Relaxed structures: ZnMn3O7

Biaxial strain was applied to ZnMn3O7 in the (0001) plane. Positive strain is tensile. Indices refer to the conventional cell of the ordered crystal (R-3). The atoms and the rest of the lattice relaxed, so that the only stress is the imposed one.

ZnMn3O7 (R-3), spin-polarized, relaxed in PBEsol (Quantum ESPRESSO):
{"group": "R-3", "cell": {"a": 7.507, "c": 14.308}, "sites": [["Mn", "18f", 0.0497, 0.8052, 0.6653], ["O", "6c", 0, 0, 0.2639], ["O", "18f", 0.0444, 0.807, 0.4], ["O", "18f", 0.0532, 0.7943, 0.9278], ["Zn", "6c", 0, 0, 0.1277]]}

ZnMn3O7 (R-3), -2% biaxial strain in the (0001) plane, spin-polarized, relaxed in PBEsol (Quantum ESPRESSO):
{"group": "R-3", "cell": {"a": 7.357, "c": 14.614}, "sites": [["Mn", "18f", 0.0504, 0.8051, 0.6651], ["O", "6c", 0, 0, 0.2644], ["O", "18f", 0.0444, 0.8066, 0.4003], ["O", "18f", 0.0534, 0.7953, 0.9276], ["Zn", "6c", 0, 0, 0.1318]]}

ZnMn3O7 (R-3), -1% biaxial strain in the (0001) plane, spin-polarized, relaxed in PBEsol (Quantum ESPRESSO):
{"group": "R-3", "cell": {"a": 7.432, "c": 14.466}, "sites": [["Mn", "18f", 0.05, 0.8052, 0.6652], ["O", "6c", 0, 0, 0.2641], ["O", "18f", 0.0444, 0.8068, 0.4001], ["O", "18f", 0.0533, 0.7948, 0.9277], ["Zn", "6c", 0, 0, 0.1298]]}

ZnMn3O7 (R-3), +1% biaxial strain in the (0001) plane, spin-polarized, relaxed in PBEsol (Quantum ESPRESSO):
{"group": "R-3", "cell": {"a": 7.582, "c": 14.166}, "sites": [["Mn", "18f", 0.0494, 0.8052, 0.6654], ["O", "6c", 0, 0, 0.2638], ["O", "18f", 0.0445, 0.8072, 0.3997], ["O", "18f", 0.053, 0.794, 0.928], ["Zn", "6c", 0, 0, 0.1257]]}

ZnMn3O7 (R-3), +2% biaxial strain in the (0001) plane, spin-polarized, relaxed in PBEsol (Quantum ESPRESSO):
{"group": "R-3", "cell": {"a": 7.657, "c": 14.014}, "sites": [["Mn", "18f", 0.0491, 0.8052, 0.6655], ["O", "6c", 0, 0, 0.2635], ["O", "18f", 0.0446, 0.8075, 0.3995], ["O", "18f", 0.0529, 0.7937, 0.9281], ["Zn", "6c", 0, 0, 0.1236]]}

ZnMn3O7 (R-3), +2% biaxial strain in the (0001) plane, other dimensions held, spin-polarized, relaxed in PBEsol (Quantum ESPRESSO):
{"group": "R-3", "cell": {"a": 7.657, "c": 14.307}, "sites": [["Mn", "18f", 0.0495, 0.8053, 0.6662], ["O", "6c", 0, 0, 0.263], ["O", "18f", 0.0442, 0.8081, 0.3977], ["O", "18f", 0.0519, 0.7939, 0.9291], ["Zn", "6c", 0, 0, 0.1247]]}
